Relaxed structures: CuGe3Te4

Hydrostatic pressure was applied to CuGe3Te4. The atoms and the lattice relaxed at each pressure.

CuGe3Te4 (Cmmm), at 2 GPa, relaxed in PBE (VASP):
{"group": "Cmmm", "cell": {"a": 8.165, "b": 11.603, "c": 4.104}, "sites": [["Cu", "2d", 0, 0, 0.5], ["Ge", "2c", 0, 0.5, 0.5], ["Ge", "4e", 0.25, 0.25, 0], ["Te", "4g", 0.2362, 0, 0], ["Te", "4j", 0, 0.2435, 0.5]]}

CuGe3Te4 (Cmmm), at 4 GPa, relaxed in PBE (VASP):
{"group": "Cmmm", "cell": {"a": 8.081, "b": 11.487, "c": 4.064}, "sites": [["Cu", "2d", 0, 0, 0.5], ["Ge", "2c", 0, 0.5, 0.5], ["Ge", "4e", 0.25, 0.25, 0], ["Te", "4g", 0.2363, 0, 0], ["Te", "4j", 0, 0.2434, 0.5]]}

CuGe3Te4 (Cmmm), at 6 GPa, relaxed in PBE (VASP):
{"group": "Cmmm", "cell": {"a": 8.009, "b": 11.384, "c": 4.029}, "sites": [["Cu", "2d", 0, 0, 0.5], ["Ge", "2c", 0, 0.5, 0.5], ["Ge", "4e", 0.25, 0.25, 0], ["Te", "4g", 0.2363, 0, 0], ["Te", "4j", 0, 0.2433, 0.5]]}

CuGe3Te4 (Cmmm), at 8 GPa, relaxed in PBE (VASP):
{"group": "Cmmm", "cell": {"a": 7.946, "b": 11.293, "c": 3.998}, "sites": [["Cu", "2d", 0, 0, 0.5], ["Ge", "2c", 0, 0.5, 0.5], ["Ge", "4e", 0.25, 0.25, 0], ["Te", "4g", 0.2364, 0, 0], ["Te", "4j", 0, 0.2432, 0.5]]}
